Computed properties of Fe2WMoO8 (P2)

The starting structure is that of FeWO4 (P2/c), with 1/2 of the W replaced by Mo in one ordered arrangement.

PBE: plane-wave DFT (VASP), gave the structure
PET-OMat-S: machine-learned potential, relaxed for itself

Computing times, on virtual CPUs of a shared server
Method | k-points | One run
PBE (VASP) | 6×5×6 | 3.7 min on 8 CPUs
PET-OMat-S | n/a | under 1 s on 1 CPU
One run is the wall time to compute the 12-atom cell from scratch, at fixed geometry with those k-points, plus any analysis of its bands, orbitals and charges, which differs between methods.

The density of states is a broadened average over interpolated bands, and can be 20% or more from the value at the Fermi level itself. PBE often misses the gap of magnetic compounds like this one. The spins were started parallel, and another order may lie lower.

The crystal is monoclinic (P2). Its primitive cell in POSCAR format:
Fe2WMoO8
1.0
-0.0134 4.6945 0
0 0 -5.716
-4.9789 0.0069 0
O Fe Mo W
8 2 1 1
Direct
0.7611 0.3738 0.6492
0.2389 0.3738 0.3508
0.2418 0.6256 0.8487
0.7582 0.6256 0.1513
0.7199 0.8872 0.6796
0.2801 0.8872 0.3204
0.7195 0.113 0.1755
0.2805 0.113 0.8245
0 0.3358 0
0 0.6591 0.5
0.5 0.1796 0.5
0.5 0.8265 0

Property | PBE | PET-OMat-S
Formation energy (eV/atom) | −1.735 | n/a
Spin moment per atom (μB) | 0.67 | n/a
Volume per atom (Å³) | 11.13 | 11.70
Bulk modulus (GPa) | n/a | 130
Density of states within 0.4 eV of E_F (states/eV per atom) | 0.48 | n/a

It has no band gap in PBE, and the states at the Fermi level are mainly Fe d.

At 0 K, PET-OMat-S finds no imaginary vibration in a supercell of 48 atoms.